Computed properties of La4SnSiGe4 (P4/m)

La4SnSiGe4 was derived from La2SnGe2 (P4/mbm) by replacing 50% of the Sn by Pb in an ordered pattern, then replacing Pb by Si.

Structure relaxed by r2SCAN in the program VASP. Relaxed separately: PBEsol (VASP) and the machine-learned potential PET-OMat-S.

Computing times, on virtual CPUs of a shared Intel Xeon server
Method | k-points | One run
r2SCAN (VASP) | 4×4×7 | 1.9 min on 8 CPUs
PBEsol (VASP) | 4×4×7 | 4.3 min on 2 CPUs
SCAN (VASP) | 4×4×7 | 10 min on 2 CPUs
PET-OMat-S | n/a | under 1 s on 1 CPU
One run is the wall time to compute the 10-atom cell from scratch, at fixed geometry with those k-points, plus any analysis of its bands, orbitals and charges, which differs between methods.

A machine-learned potential finds that this structure, once disturbed, distorts and gains at least 36 meV per atom. In a related crystal, the density of states at E_F still moved on a denser k-mesh. The density of states is a broadened average over interpolated bands, and can be 20% or more from the value at the Fermi level itself.

The crystal is tetragonal (P4/m). Its primitive cell in JSON:
{"lattice_angstrom": [[7.5161, 0.0, 0.0], [0.0, 7.5161, 0.0], [0.0, 0.0, 4.5143]], "species": ["Ge", "Ge", "Ge", "Ge", "Si", "Sn", "La", "La", "La", "La"], "fractional": [[0.3741, 0.8868, 0.5], [0.6259, 0.1132, 0.5], [0.1132, 0.3741, 0.5], [0.8868, 0.6259, 0.5], [0.0, 0.0, 0.5], [0.5, 0.5, 0.5], [0.1774, 0.6853, 0.0], [0.8226, 0.3147, 0.0], [0.3147, 0.1774, 0.0], [0.6853, 0.8226, 0.0]]}

Property | r2SCAN | PBEsol | PET-OMat-S
Formation energy (eV/atom) | −0.782 | −0.764 | −0.723
Volume per atom (Å³) | 25.50 | 24.43 | 25.71
Density of states at E_F (states/eV per atom) | 0.43 | 0.45 | n/a

It has no band gap in r2SCAN. r2SCAN in the program GPAW has no result, as it didn't converge within the allowed steps. PBEsol in the program GPAW has no result, as it didn't converge within the allowed steps.

At 0 K, PET-OMat-S finds it unstable against strain.